Relaxed structures: TaMoSe4

In TaMoSe4, one Se atom in 16 (next to 3 Mo) was replaced by P or I. All runs used one cell of 24 atoms, in which the atoms and the lattice relaxed.

P substituting for Se (next to 3 Mo) in TaMoSe4 (P-6m2), 1 in 16, relaxed in PBE+D3(BJ):
{"group": "P3m1", "cell": {"a": 6.709, "c": 12.494}, "sites": [["Mo", "1c", "2/3", "1/3", 0.4971], ["Mo", "3d", 0.1652, 0.3305, 0.4974], ["P", "1a", 0, 0, 0.3804], ["Se", "1a", 0, 0, 0.631], ["Se", "1c", "2/3", "1/3", 0.1367], ["Se", "1c", "2/3", "1/3", 0.866], ["Se", "3d", 0.0005, 0.5002, 0.3666], ["Se", "3d", 0.1653, 0.3307, 0.138], ["Se", "3d", 0.1668, 0.3337, 0.8643], ["Se", "3d", 0.501, 0.002, 0.6289], ["Ta", "1a", 0, 0, 0.9996], ["Ta", "3d", 0.0025, 0.5012, 0.0013]]}
